Crystal record: PtCo3Ge2Si2 (Pm)

PtCo3Ge2Si2 was modelled from PtNi3Ge2Si2 (Pm; itself made from NiSi by substitution) by replacing Ni by Co.

The geometry is from r2SCAN (VASP, 500 eV cutoff) under symmetry constraints. Values from PBEsol (VASP) and the machine-learned potential PET-OMat-S follow a separate relaxation.

Computing times, on virtual CPUs of a shared Intel Xeon server
Method | k-points | One run
r2SCAN (VASP) | 7×11×6 | not given
r2SCAN (GPAW) | 7×11×6 | 2.7 min on 8 CPUs
PBEsol (VASP) | 7×11×6 | not given
TPSS (VASP) | 7×11×6 | not given
PET-OMat-S | n/a | under 1 s on 1 CPU
One run is the wall time to compute the 8-atom cell from scratch, at fixed geometry with those k-points, plus any analysis of its bands, orbitals and charges, which differs between methods.

The properties listed below are for a state with no moment on Co. The density of states is a broadened average over interpolated bands, and can be 20% or more from the value at the Fermi level itself.

The crystal is monoclinic (Pm). Its primitive cell in JSON:
{"lattice_angstrom": [[-0.0088, 5.2895, 0.0], [0.0, 0.0, -3.2732], [-6.0245, -0.0008, 0.0]], "species": ["Si", "Si", "Co", "Co", "Co", "Ge", "Ge", "Pt"], "fractional": [[0.202, 0.0, 0.4425], [0.672, 0.0, 0.0629], [0.5055, 0.0, 0.6993], [0.4964, 0.5, 0.2983], [0.0022, 0.0, 0.7979], [0.8053, 0.5, 0.5847], [0.3211, 0.5, 0.9148], [0.9954, 0.5, 0.1997]]}

Formation energy (eV/atom): r2SCAN gives −0.335, PBEsol gives −0.496, PET-OMat-S gives −0.404
Volume per atom (Å³): r2SCAN gives 13.04, PBEsol gives 12.91, PET-OMat-S gives 13.44
Bulk modulus (GPa): PET-OMat-S gives 167
Density of states at E_F (states/eV per atom): r2SCAN gives 0.36, PBEsol gives 0.42

It has no band gap in r2SCAN, and the states at the Fermi level are mainly Co d.

At 0 K, PET-OMat-S finds no imaginary vibration in a supercell of 32 atoms.